Relaxed structures: Mg5Pt6Al

In Mg5Pt6Al, every Pt atom was replaced by Co, Ni or Ir. Each began in the structure of Mg5Pt6Al, and the atoms and the lattice relaxed within its symmetry.

Mg5Pt6Al (Immm), relaxed in PBEsol:
{"group": "Immm", "cell": {"a": 4.157, "b": 7.026, "c": 12.411}, "sites": [["Al", "2d", 0, 0.5, 0], ["Mg", "2a", 0, 0, 0], ["Mg", "4i", 0, 0, 0.3272], ["Mg", "4j", 0, 0.5, 0.3378], ["Pt", "4h", 0, 0.2316, 0.5], ["Pt", "8l", 0, 0.259, 0.1641]]}

Mg5Pt6Al (Immm), relaxed in r2SCAN+rVV10:
{"group": "Immm", "cell": {"a": 4.167, "b": 6.97, "c": 12.443}, "sites": [["Al", "2d", 0, 0.5, 0], ["Mg", "2a", 0, 0, 0], ["Mg", "4i", 0, 0, 0.3277], ["Mg", "4j", 0, 0.5, 0.3375], ["Pt", "4h", 0, 0.2324, 0.5], ["Pt", "8l", 0, 0.2586, 0.1642]]}

Mg5Pt6Al (Immm), relaxed in HSE06:
{"group": "Immm", "cell": {"a": 4.178, "b": 7.015, "c": 12.455}, "sites": [["Al", "2d", 0, 0.5, 0], ["Mg", "2a", 0, 0, 0], ["Mg", "4i", 0, 0, 0.3273], ["Mg", "4j", 0, 0.5, 0.3377], ["Pt", "4h", 0, 0.2314, 0.5], ["Pt", "8l", 0, 0.2592, 0.1639]]}

Mg5Co6Al (Immm), spin-polarized, unstable to distortion according to a learned potential, relaxed in PBEsol:
{"group": "Immm", "cell": {"a": 4.243, "b": 5.887, "c": 12.66}, "sites": [["Al", "2d", 0, 0.5, 0], ["Co", "4h", 0, 0.2046, 0.5], ["Co", "8l", 0, 0.2694, 0.1575], ["Mg", "2a", 0, 0, 0], ["Mg", "4i", 0, 0, 0.3184], ["Mg", "4j", 0, 0.5, 0.338]]}

Mg5Co6Al (Immm), spin-polarized, unstable to distortion according to a learned potential, relaxed in r2SCAN+rVV10:
{"group": "Immm", "cell": {"a": 4.453, "b": 5.776, "c": 13.221}, "sites": [["Al", "2d", 0, 0.5, 0], ["Co", "4h", 0, 0.1941, 0.5], ["Co", "8l", 0, 0.2997, 0.1607], ["Mg", "2a", 0, 0, 0], ["Mg", "4i", 0, 0, 0.3135], ["Mg", "4j", 0, 0.5, 0.3453]]}

Mg5Ni6Al (Immm), relaxed in PBEsol:
{"group": "Immm", "cell": {"a": 4.252, "b": 5.883, "c": 12.751}, "sites": [["Al", "2d", 0, 0.5, 0], ["Mg", "2a", 0, 0, 0], ["Mg", "4i", 0, 0, 0.3263], ["Mg", "4j", 0, 0.5, 0.3357], ["Ni", "4h", 0, 0.2272, 0.5], ["Ni", "8l", 0, 0.2625, 0.1592]]}

Mg5Ni6Al (Immm), relaxed in r2SCAN+rVV10:
{"group": "Immm", "cell": {"a": 4.238, "b": 5.884, "c": 12.712}, "sites": [["Al", "2d", 0, 0.5, 0], ["Mg", "2a", 0, 0, 0], ["Mg", "4i", 0, 0, 0.3276], ["Mg", "4j", 0, 0.5, 0.3352], ["Ni", "4h", 0, 0.2298, 0.5], ["Ni", "8l", 0, 0.2609, 0.16]]}

Mg5Ni6Al (Immm), relaxed in HSE06:
{"group": "Immm", "cell": {"a": 4.303, "b": 5.784, "c": 12.915}, "sites": [["Al", "2d", 0, 0.5, 0], ["Mg", "2a", 0, 0, 0], ["Mg", "4i", 0, 0, 0.3274], ["Mg", "4j", 0, 0.5, 0.3345], ["Ni", "4h", 0, 0.2301, 0.5], ["Ni", "8l", 0, 0.2609, 0.1589]]}

Mg5Ir6Al (Immm), relaxed in PBEsol:
{"group": "Immm", "cell": {"a": 4.327, "b": 6.157, "c": 12.967}, "sites": [["Al", "2d", 0, 0.5, 0], ["Ir", "4h", 0, 0.2371, 0.5], ["Ir", "8l", 0, 0.2566, 0.1622], ["Mg", "2a", 0, 0, 0], ["Mg", "4i", 0, 0, 0.3279], ["Mg", "4j", 0, 0.5, 0.3347]]}

Mg5Ir6Al (Immm), relaxed in r2SCAN+rVV10:
{"group": "Immm", "cell": {"a": 4.322, "b": 6.151, "c": 12.955}, "sites": [["Al", "2d", 0, 0.5, 0], ["Ir", "4h", 0, 0.2384, 0.5], ["Ir", "8l", 0, 0.2559, 0.1626], ["Mg", "2a", 0, 0, 0], ["Mg", "4i", 0, 0, 0.3288], ["Mg", "4j", 0, 0.5, 0.3346]]}

Mg5Ir6Al (Immm), relaxed in HSE06:
{"group": "Immm", "cell": {"a": 4.324, "b": 6.161, "c": 12.969}, "sites": [["Al", "2d", 0, 0.5, 0], ["Ir", "4h", 0, 0.2377, 0.5], ["Ir", "8l", 0, 0.2563, 0.1625], ["Mg", "2a", 0, 0, 0], ["Mg", "4i", 0, 0, 0.3287], ["Mg", "4j", 0, 0.5, 0.3348]]}

Mg5Ni6Al (Immm), held on the lattice of Mg5Pt6Al, relaxed in r2SCAN:
{"group": "Immm", "cell": {"a": 4.182, "b": 6.994, "c": 12.483}, "sites": [["Al", "2d", 0, 0.5, 0], ["Mg", "2a", 0, 0, 0], ["Mg", "4i", 0, 0, 0.3283], ["Mg", "4j", 0, 0.5, 0.3366], ["Ni", "4h", 0, 0.2229, 0.5], ["Ni", "8l", 0, 0.265, 0.1568]]}

Mg5Ni6Al (Immm), held on the lattice of Mg5Pt6Al, relaxed in PBEsol:
{"group": "Immm", "cell": {"a": 4.157, "b": 7.026, "c": 12.411}, "sites": [["Al", "2d", 0, 0.5, 0], ["Mg", "2a", 0, 0, 0], ["Mg", "4i", 0, 0, 0.3279], ["Mg", "4j", 0, 0.5, 0.3365], ["Ni", "4h", 0, 0.2234, 0.5], ["Ni", "8l", 0, 0.2648, 0.1562]]}

Mg5Ni6Al (Immm), held on the lattice of Mg5Pt6Al, relaxed in r2SCAN+rVV10:
{"group": "Immm", "cell": {"a": 4.167, "b": 6.97, "c": 12.443}, "sites": [["Al", "2d", 0, 0.5, 0], ["Mg", "2a", 0, 0, 0], ["Mg", "4i", 0, 0, 0.3282], ["Mg", "4j", 0, 0.5, 0.3367], ["Ni", "4h", 0, 0.2232, 0.5], ["Ni", "8l", 0, 0.2646, 0.1573]]}

Mg5Ni6Al (Immm), held on the lattice of Mg5Pt6Al, relaxed in HSE06:
{"group": "Immm", "cell": {"a": 4.177, "b": 7.015, "c": 12.456}, "sites": [["Al", "2d", 0, 0.5, 0], ["Mg", "2a", 0, 0, 0], ["Mg", "4i", 0, 0, 0.3288], ["Mg", "4j", 0, 0.5, 0.3363], ["Ni", "4h", 0, 0.223, 0.5], ["Ni", "8l", 0, 0.2652, 0.1572]]}
